Tetragonal NbSi2C3 from first principles

The starting structure is that of SiC (F-43m), with 1/3 of the Si replaced by Nb in one ordered arrangement.

VASP relaxed the cell in r2SCAN, with PBE PAW potentials (C, Si, Nb_sv), a 520 eV cutoff, Gaussian smearing of 0.1 eV. A copy was also relaxed with PBEsol (VASP) and the machine-learned potential PET-OMat-S.

Computing times, on virtual CPUs of a shared server
Method | k-points | One run
r2SCAN (VASP) | 11×11×11 | not given
r2SCAN (GPAW) | 11×11×11 | 6.3 min on 8 CPUs
PBEsol (VASP) | 11×11×11 | not given
LAK (VASP) | 11×11×11 | not given
PET-OMat-S | n/a | under 1 s on 1 CPU
One run is the wall time to compute the 6-atom cell from scratch, at fixed geometry with those k-points, plus any analysis of its bands, orbitals and charges, which differs between methods.

The density of states is a broadened average over interpolated bands, and can be 20% or more from the value at the Fermi level itself. The formation energy's elemental references include diamond-cubic C.

The crystal is tetragonal (I-4m2). Its primitive cell in POSCAR format:
NbSi2C3
1.0
0 -3.166 0
0 0 3.166
-6.9811 -1.583 -1.583
C Si Nb
3 2 1
Direct
0.347 0.653 0.3061
0 0 0
0.653 0.347 0.6939
0.5776 0.9224 0.8448
0.9224 0.5776 0.1552
0.25 0.25 0.5

Formation energy (eV/atom): r2SCAN gives 0.003, PBEsol gives 0.095, PET-OMat-S gives 0.063
Volume per atom (Å³): r2SCAN gives 11.66, PBEsol gives 11.58, PET-OMat-S gives 11.79
Bulk modulus (GPa): PET-OMat-S gives 191
Density of states at E_F (states/eV per atom): r2SCAN gives 0.45, PBEsol gives 0.42

It has no band gap in r2SCAN, and the states at the Fermi level are mainly Nb d.

At 0 K, PET-OMat-S finds no imaginary vibration in a supercell of 24 atoms.